Relaxed structures: Ga7AlS8

Biaxial strain was applied to Ga7AlS8 in the (0001) plane. Positive strain is tensile. The atoms and the rest of the lattice relaxed, so that the only stress is the imposed one.

Ga7AlS8 (P3m1), relaxed in HSE06+D3 (VASP):
{"group": "P3m1", "cell": {"a": 3.578, "c": 31.775}, "sites": [["Al", "1b", "1/3", "2/3", 0.2111], ["Ga", "1a", 0, 0, 0.0393], ["Ga", "1a", 0, 0, 0.4627], ["Ga", "1a", 0, 0, 0.54], ["Ga", "1a", 0, 0, 0.9621], ["Ga", "1b", "1/3", "2/3", 0.2899], ["Ga", "1c", "2/3", "1/3", 0.7121], ["Ga", "1c", "2/3", "1/3", 0.7893], ["S", "1a", 0, 0, 0.1788], ["S", "1a", 0, 0, 0.3238], ["S", "1a", 0, 0, 0.6785], ["S", "1a", 0, 0, 0.823], ["S", "1b", "1/3", "2/3", 0.4292], ["S", "1b", "1/3", "2/3", 0.5737], ["S", "1c", "2/3", "1/3", 0.073], ["S", "1c", "2/3", "1/3", 0.9285]]}

Ga7AlS8 (P3m1), -1% biaxial strain in the (0001) plane, relaxed in HSE06+D3 (VASP):
{"group": "P3m1", "cell": {"a": 3.542, "c": 31.917}, "sites": [["Al", "1b", "1/3", "2/3", 0.2113], ["Ga", "1a", 0, 0, 0.0391], ["Ga", "1a", 0, 0, 0.463], ["Ga", "1a", 0, 0, 0.5398], ["Ga", "1a", 0, 0, 0.9622], ["Ga", "1b", "1/3", "2/3", 0.2898], ["Ga", "1c", "2/3", "1/3", 0.7122], ["Ga", "1c", "2/3", "1/3", 0.7891], ["S", "1a", 0, 0, 0.1786], ["S", "1a", 0, 0, 0.3241], ["S", "1a", 0, 0, 0.6783], ["S", "1a", 0, 0, 0.8232], ["S", "1b", "1/3", "2/3", 0.4291], ["S", "1b", "1/3", "2/3", 0.5739], ["S", "1c", "2/3", "1/3", 0.0731], ["S", "1c", "2/3", "1/3", 0.9283]]}

Ga7AlS8 (P3m1), -1% biaxial strain in the (0001) plane, relaxed in rVV10 (our DFT code):
{"group": "P3m1", "cell": {"a": 3.61, "c": 31.259}, "sites": [["Al", "1b", "1/3", "2/3", 0.21], ["Ga", "1a", 0, 0, 0.0404], ["Ga", "1a", 0, 0, 0.4617], ["Ga", "1a", 0, 0, 0.541], ["Ga", "1a", 0, 0, 0.9611], ["Ga", "1b", "1/3", "2/3", 0.2906], ["Ga", "1c", "2/3", "1/3", 0.7109], ["Ga", "1c", "2/3", "1/3", 0.7902], ["S", "1a", 0, 0, 0.1766], ["S", "1a", 0, 0, 0.3263], ["S", "1a", 0, 0, 0.6757], ["S", "1a", 0, 0, 0.8257], ["S", "1b", "1/3", "2/3", 0.4265], ["S", "1b", "1/3", "2/3", 0.5765], ["S", "1c", "2/3", "1/3", 0.0759], ["S", "1c", "2/3", "1/3", 0.9259]]}

Ga7AlS8 (P3m1), -1% biaxial strain in the (0001) plane, relaxed in r2SCAN+D3(BJ) (our DFT code):
{"group": "P3m1", "cell": {"a": 3.54, "c": 31.296}, "sites": [["Al", "1b", "1/3", "2/3", 0.2107], ["Ga", "1a", 0, 0, 0.0395], ["Ga", "1a", 0, 0, 0.4625], ["Ga", "1a", 0, 0, 0.5403], ["Ga", "1a", 0, 0, 0.9617], ["Ga", "1b", "1/3", "2/3", 0.2903], ["Ga", "1c", "2/3", "1/3", 0.7119], ["Ga", "1c", "2/3", "1/3", 0.7896], ["S", "1a", 0, 0, 0.1773], ["S", "1a", 0, 0, 0.3253], ["S", "1a", 0, 0, 0.6772], ["S", "1a", 0, 0, 0.8244], ["S", "1b", "1/3", "2/3", 0.4279], ["S", "1b", "1/3", "2/3", 0.5751], ["S", "1c", "2/3", "1/3", 0.0743], ["S", "1c", "2/3", "1/3", 0.9271]]}

Ga7AlS8 (P3m1), +1% biaxial strain in the (0001) plane, relaxed in HSE06+D3 (VASP):
{"group": "P3m1", "cell": {"a": 3.613, "c": 31.622}, "sites": [["Al", "1b", "1/3", "2/3", 0.2109], ["Ga", "1a", 0, 0, 0.0395], ["Ga", "1a", 0, 0, 0.4626], ["Ga", "1a", 0, 0, 0.5402], ["Ga", "1a", 0, 0, 0.9618], ["Ga", "1b", "1/3", "2/3", 0.2901], ["Ga", "1c", "2/3", "1/3", 0.7118], ["Ga", "1c", "2/3", "1/3", 0.7895], ["S", "1a", 0, 0, 0.179], ["S", "1a", 0, 0, 0.3236], ["S", "1a", 0, 0, 0.6786], ["S", "1a", 0, 0, 0.8228], ["S", "1b", "1/3", "2/3", 0.4294], ["S", "1b", "1/3", "2/3", 0.5736], ["S", "1c", "2/3", "1/3", 0.0728], ["S", "1c", "2/3", "1/3", 0.9287]]}

Ga7AlS8 (P3m1), +1% biaxial strain in the (0001) plane, relaxed in rVV10 (our DFT code):
{"group": "P3m1", "cell": {"a": 3.683, "c": 30.899}, "sites": [["Al", "1b", "1/3", "2/3", 0.2095], ["Ga", "1a", 0, 0, 0.0409], ["Ga", "1a", 0, 0, 0.4613], ["Ga", "1a", 0, 0, 0.5416], ["Ga", "1a", 0, 0, 0.9607], ["Ga", "1b", "1/3", "2/3", 0.291], ["Ga", "1c", "2/3", "1/3", 0.7103], ["Ga", "1c", "2/3", "1/3", 0.7906], ["S", "1a", 0, 0, 0.1769], ["S", "1a", 0, 0, 0.3261], ["S", "1a", 0, 0, 0.6758], ["S", "1a", 0, 0, 0.8254], ["S", "1b", "1/3", "2/3", 0.4267], ["S", "1b", "1/3", "2/3", 0.5764], ["S", "1c", "2/3", "1/3", 0.0757], ["S", "1c", "2/3", "1/3", 0.9261]]}

Ga7AlS8 (P3m1), +1% biaxial strain in the (0001) plane, relaxed in r2SCAN+D3(BJ) (our DFT code):
{"group": "P3m1", "cell": {"a": 3.612, "c": 30.96}, "sites": [["Al", "1b", "1/3", "2/3", 0.2102], ["Ga", "1a", 0, 0, 0.04], ["Ga", "1a", 0, 0, 0.4621], ["Ga", "1a", 0, 0, 0.5408], ["Ga", "1a", 0, 0, 0.9613], ["Ga", "1b", "1/3", "2/3", 0.2907], ["Ga", "1c", "2/3", "1/3", 0.7113], ["Ga", "1c", "2/3", "1/3", 0.79], ["S", "1a", 0, 0, 0.1777], ["S", "1a", 0, 0, 0.3251], ["S", "1a", 0, 0, 0.6774], ["S", "1a", 0, 0, 0.8241], ["S", "1b", "1/3", "2/3", 0.4282], ["S", "1b", "1/3", "2/3", 0.5749], ["S", "1c", "2/3", "1/3", 0.074], ["S", "1c", "2/3", "1/3", 0.9274]]}

Ga7AlS8 (P3m1), +2% biaxial strain in the (0001) plane, relaxed in HSE06+D3 (VASP):
{"group": "P3m1", "cell": {"a": 3.649, "c": 31.445}, "sites": [["Al", "1b", "1/3", "2/3", 0.2108], ["Ga", "1a", 0, 0, 0.0396], ["Ga", "1a", 0, 0, 0.4624], ["Ga", "1a", 0, 0, 0.5405], ["Ga", "1a", 0, 0, 0.9615], ["Ga", "1b", "1/3", "2/3", 0.2904], ["Ga", "1c", "2/3", "1/3", 0.7114], ["Ga", "1c", "2/3", "1/3", 0.7895], ["S", "1a", 0, 0, 0.1794], ["S", "1a", 0, 0, 0.3236], ["S", "1a", 0, 0, 0.6786], ["S", "1a", 0, 0, 0.8225], ["S", "1b", "1/3", "2/3", 0.4296], ["S", "1b", "1/3", "2/3", 0.5735], ["S", "1c", "2/3", "1/3", 0.0726], ["S", "1c", "2/3", "1/3", 0.9287]]}

Ga7AlS8 (P3m1), +2% biaxial strain in the (0001) plane, relaxed in rVV10 (our DFT code):
{"group": "P3m1", "cell": {"a": 3.719, "c": 30.714}, "sites": [["Al", "1b", "1/3", "2/3", 0.2092], ["Ga", "1a", 0, 0, 0.0412], ["Ga", "1a", 0, 0, 0.4611], ["Ga", "1a", 0, 0, 0.5419], ["Ga", "1a", 0, 0, 0.9604], ["Ga", "1b", "1/3", "2/3", 0.2913], ["Ga", "1c", "2/3", "1/3", 0.71], ["Ga", "1c", "2/3", "1/3", 0.7908], ["S", "1a", 0, 0, 0.1771], ["S", "1a", 0, 0, 0.326], ["S", "1a", 0, 0, 0.6758], ["S", "1a", 0, 0, 0.8252], ["S", "1b", "1/3", "2/3", 0.4269], ["S", "1b", "1/3", "2/3", 0.5764], ["S", "1c", "2/3", "1/3", 0.0757], ["S", "1c", "2/3", "1/3", 0.9262]]}

Ga7AlS8 (P3m1), +2% biaxial strain in the (0001) plane, relaxed in r2SCAN+D3(BJ) (our DFT code):
{"group": "P3m1", "cell": {"a": 3.647, "c": 30.786}, "sites": [["Al", "1b", "1/3", "2/3", 0.21], ["Ga", "1a", 0, 0, 0.0402], ["Ga", "1a", 0, 0, 0.4619], ["Ga", "1a", 0, 0, 0.5411], ["Ga", "1a", 0, 0, 0.961], ["Ga", "1b", "1/3", "2/3", 0.2909], ["Ga", "1c", "2/3", "1/3", 0.711], ["Ga", "1c", "2/3", "1/3", 0.7902], ["S", "1a", 0, 0, 0.1778], ["S", "1a", 0, 0, 0.3249], ["S", "1a", 0, 0, 0.6775], ["S", "1a", 0, 0, 0.8239], ["S", "1b", "1/3", "2/3", 0.4284], ["S", "1b", "1/3", "2/3", 0.5748], ["S", "1c", "2/3", "1/3", 0.0739], ["S", "1c", "2/3", "1/3", 0.9275]]}

Ga7AlS8 (P3m1), +2% biaxial strain in the (0001) plane, other dimensions held, relaxed in HSE06+D3 (VASP):
{"group": "P3m1", "cell": {"a": 3.649, "c": 31.759}, "sites": [["Al", "1b", "1/3", "2/3", 0.2111], ["Ga", "1a", 0, 0, 0.0394], ["Ga", "1a", 0, 0, 0.4627], ["Ga", "1a", 0, 0, 0.5401], ["Ga", "1a", 0, 0, 0.962], ["Ga", "1b", "1/3", "2/3", 0.29], ["Ga", "1c", "2/3", "1/3", 0.7119], ["Ga", "1c", "2/3", "1/3", 0.7893], ["S", "1a", 0, 0, 0.1798], ["S", "1a", 0, 0, 0.3229], ["S", "1a", 0, 0, 0.6794], ["S", "1a", 0, 0, 0.822], ["S", "1b", "1/3", "2/3", 0.4302], ["S", "1b", "1/3", "2/3", 0.5728], ["S", "1c", "2/3", "1/3", 0.0721], ["S", "1c", "2/3", "1/3", 0.9295]]}

Ga7AlS8 (P3m1), +2% biaxial strain in the (0001) plane, other dimensions held, relaxed in rVV10 (our DFT code):
{"group": "P3m1", "cell": {"a": 3.719, "c": 31.081}, "sites": [["Al", "1b", "1/3", "2/3", 0.2097], ["Ga", "1a", 0, 0, 0.0408], ["Ga", "1a", 0, 0, 0.4614], ["Ga", "1a", 0, 0, 0.5414], ["Ga", "1a", 0, 0, 0.9608], ["Ga", "1b", "1/3", "2/3", 0.2909], ["Ga", "1c", "2/3", "1/3", 0.7104], ["Ga", "1c", "2/3", "1/3", 0.7904], ["S", "1a", 0, 0, 0.1778], ["S", "1a", 0, 0, 0.3254], ["S", "1a", 0, 0, 0.6765], ["S", "1a", 0, 0, 0.8246], ["S", "1b", "1/3", "2/3", 0.4275], ["S", "1b", "1/3", "2/3", 0.5756], ["S", "1c", "2/3", "1/3", 0.075], ["S", "1c", "2/3", "1/3", 0.9269]]}

Ga7AlS8 (P3m1), +2% biaxial strain in the (0001) plane, other dimensions held, relaxed in r2SCAN+D3(BJ) (our DFT code):
{"group": "P3m1", "cell": {"a": 3.647, "c": 31.13}, "sites": [["Al", "1b", "1/3", "2/3", 0.2105], ["Ga", "1a", 0, 0, 0.0398], ["Ga", "1a", 0, 0, 0.4622], ["Ga", "1a", 0, 0, 0.5406], ["Ga", "1a", 0, 0, 0.9614], ["Ga", "1b", "1/3", "2/3", 0.2906], ["Ga", "1c", "2/3", "1/3", 0.7114], ["Ga", "1c", "2/3", "1/3", 0.7898], ["S", "1a", 0, 0, 0.1786], ["S", "1a", 0, 0, 0.3243], ["S", "1a", 0, 0, 0.6782], ["S", "1a", 0, 0, 0.8232], ["S", "1b", "1/3", "2/3", 0.4289], ["S", "1b", "1/3", "2/3", 0.574], ["S", "1c", "2/3", "1/3", 0.0733], ["S", "1c", "2/3", "1/3", 0.9282]]}
